Relaxed structures: AgCuTl2Cl6

Films of AgCuTl2Cl6 with (100) faces were cut to different thicknesses. Each has the bulk's composition, and bare surfaces. Indices refer to the conventional cell of the ordered crystal (I4/mmm). On the cubic axes of the simpler crystal in which Cu and Ag aren't told apart, (100) is of the type {110}. The in-plane lattice was held at the bulk's, and all atoms relaxed.

AgCuTl2Cl6 (I4/mmm), relaxed in PBEsol:
{"group": "I4/mmm", "cell": {"a": 6.858, "c": 9.929}, "sites": [["Ag", "2a", 0, 0, 0], ["Cl", "4e", 0, 0, 0.2437], ["Cl", "8h", 0.2346, 0.2346, 0.5], ["Cu", "2b", 0, 0, 0.5], ["Tl", "4d", 0, 0.5, 0.25]]}

The (100) surface of AgCuTl2Cl6 (I4/mmm), 6.9 Å film, relaxed in r2SCAN:
20
Lattice="6.9334 0 0 0 10.2592 0 0 0 19.6457" pbc="T T F"
Cl 1.847 0 6.55
Cl 5.086 0 6.55
Cu 3.467 0 8.045
Cl 3.467 2.796 8.032
Cl 3.467 7.463 8.032
Ag 3.467 5.13 8.124
Tl 0 2.141 8.168
Tl 0 8.119 8.168
Cl 1.925 0 9.673
Cl 5.009 0 9.673
Cl 1.542 5.13 9.973
Cl 5.391 5.13 9.973
Ag 0 0 11.522
Tl 3.467 2.989 11.477
Tl 3.467 7.27 11.477
Cl 0 2.334 11.613
Cu 0 5.13 11.601
Cl 0 7.925 11.613
Cl 1.62 5.13 13.096
Cl 5.314 5.13 13.096

The (100) surface of AgCuTl2Cl6 (I4/mmm), 6.9 Å film, relaxed in PBEsol:
20
Lattice="6.858 0 0 0 9.9295 0 0 0 19.6457" pbc="T T F"
Cl 1.799 0 6.586
Cl 5.059 0 6.586
Cl 3.429 2.67 8.013
Cl 3.429 7.259 8.013
Cu 3.429 0 8.068
Ag 3.429 4.965 8.145
Tl 0 2.057 8.179
Tl 0 7.872 8.179
Cl 1.897 0 9.704
Cl 4.961 0 9.704
Cl 1.532 4.965 9.942
Cl 5.326 4.965 9.942
Ag 0 0 11.5
Tl 3.429 2.907 11.466
Tl 3.429 7.022 11.466
Cl 0 2.295 11.633
Cu 0 4.965 11.578
Cl 0 7.635 11.633
Cl 1.63 4.965 13.06
Cl 5.228 4.965 13.06

The (100) surface of AgCuTl2Cl6 (I4/mmm), 10.3 Å film, relaxed in r2SCAN:
30
Lattice="6.9334 0 0 0 10.2592 0 0 0 23.0744" pbc="T T F"
Cl 1.848 0 6.503
Cl 5.086 0 6.503
Cu 3.467 0 8.005
Cl 3.467 2.779 7.995
Cl 3.467 7.48 7.995
Tl 0 2.166 8.073
Ag 3.467 5.13 8.108
Tl 0 8.093 8.073
Cl 1.896 0 9.64
Cl 5.038 0 9.64
Cl 1.575 5.13 9.955
Cl 5.358 5.13 9.955
Ag 0 0 11.537
Cl 0 2.394 11.537
Tl 3.467 2.761 11.537
Cu 0 5.13 11.537
Tl 3.467 7.498 11.537
Cl 0 7.865 11.537
Cl 1.575 5.13 13.119
Cl 5.358 5.13 13.119
Cl 1.896 0 13.434
Cl 5.038 0 13.434
Tl 0 2.166 15.002
Ag 3.467 5.13 14.966
Tl 0 8.093 15.002
Cu 3.467 0 15.069
Cl 3.467 2.779 15.08
Cl 3.467 7.48 15.08
Cl 1.848 0 16.572
Cl 5.086 0 16.572

The (100) surface of AgCuTl2Cl6 (I4/mmm), 10.3 Å film, relaxed in PBEsol:
30
Lattice="6.858 0 0 0 9.9295 0 0 0 23.0744" pbc="T T F"
Cl 1.791 0 6.548
Cl 5.067 0 6.548
Cu 3.429 0 8.037
Cl 3.429 2.651 8.016
Cl 3.429 7.279 8.016
Tl 0 2.07 8.094
Tl 0 7.86 8.094
Ag 3.429 4.965 8.152
Cl 1.857 0 9.685
Cl 5.001 0 9.685
Cl 1.577 4.965 9.957
Cl 5.281 4.965 9.957
Ag 0 0 11.537
Cl 0 2.371 11.537
Tl 3.429 2.675 11.537
Cu 0 4.965 11.537
Tl 3.429 7.255 11.537
Cl 0 7.558 11.537
Cl 1.577 4.965 13.118
Cl 5.281 4.965 13.118
Cl 1.857 0 13.389
Cl 5.001 0 13.389
Ag 3.429 4.965 14.923
Cu 3.429 0 15.037
Tl 0 2.07 14.98
Tl 0 7.86 14.98
Cl 3.429 2.651 15.058
Cl 3.429 7.279 15.058
Cl 1.791 0 16.526
Cl 5.067 0 16.526

The (100) surface of AgCuTl2Cl6 (I4/mmm), 13.7 Å film, relaxed in r2SCAN:
40
Lattice="6.9334 0 0 0 10.2592 0 0 0 26.5031" pbc="T T F"
Cl 1.843 0 6.483
Cl 5.09 0 6.483
Cu 3.467 0 7.982
Cl 3.467 2.785 7.973
Cl 3.467 7.474 7.973
Tl 0 2.163 8.058
Ag 3.467 5.13 8.107
Tl 0 8.096 8.058
Cl 1.899 0 9.619
Cl 5.034 0 9.619
Cl 1.568 5.13 9.917
Cl 5.366 5.13 9.917
Ag 0 0 11.517
Cl 0 2.407 11.479
Tl 3.467 2.677 11.464
Cu 0 5.13 11.508
Tl 3.467 7.582 11.464
Cl 0 7.852 11.479
Cl 1.596 5.13 13.094
Cl 5.338 5.13 13.094
Cl 1.871 0 13.409
Cl 5.062 0 13.409
Cu 3.467 0 14.995
Tl 0 2.452 15.039
Cl 3.467 2.722 15.024
Ag 3.467 5.13 14.986
Cl 3.467 7.537 15.024
Tl 0 7.807 15.039
Cl 1.899 0 16.586
Cl 5.034 0 16.586
Cl 1.568 5.13 16.884
Cl 5.366 5.13 16.884
Ag 0 0 18.396
Tl 3.467 2.966 18.445
Tl 3.467 7.293 18.445
Cl 0 2.345 18.53
Cu 0 5.13 18.521
Cl 0 7.914 18.53
Cl 1.624 5.13 20.02
Cl 5.31 5.13 20.02

The (100) surface of AgCuTl2Cl6 (I4/mmm), 13.7 Å film, relaxed in PBEsol:
40
Lattice="6.858 0 0 0 9.9295 0 0 0 26.5031" pbc="T T F"
Cl 1.79 0 6.547
Cl 5.068 0 6.547
Cu 3.429 0 8.034
Cl 3.429 2.654 8.015
Cl 3.429 7.275 8.015
Tl 0 2.07 8.097
Tl 0 7.86 8.097
Ag 3.429 4.965 8.161
Cl 1.863 0 9.686
Cl 4.995 0 9.686
Cl 1.569 4.965 9.936
Cl 5.289 4.965 9.936
Ag 0 0 11.534
Cl 0 2.381 11.507
Tl 3.429 2.61 11.478
Cu 0 4.965 11.531
Tl 3.429 7.319 11.478
Cl 0 7.548 11.507
Cl 1.6 4.965 13.117
Cl 5.258 4.965 13.117
Cl 1.829 0 13.386
Cl 5.029 0 13.386
Cu 3.429 0 14.972
Tl 0 2.354 15.025
Cl 3.429 2.583 14.997
Ag 3.429 4.965 14.969
Cl 3.429 7.346 14.997
Tl 0 7.575 15.025
Cl 1.86 0 16.568
Cl 4.998 0 16.568
Cl 1.566 4.965 16.817
Cl 5.292 4.965 16.817
Ag 0 0 18.342
Tl 3.429 2.895 18.406
Tl 3.429 7.034 18.406
Cl 0 2.311 18.488
Cu 0 4.965 18.469
Cl 0 7.619 18.488
Cl 1.639 4.965 19.956
Cl 5.219 4.965 19.956
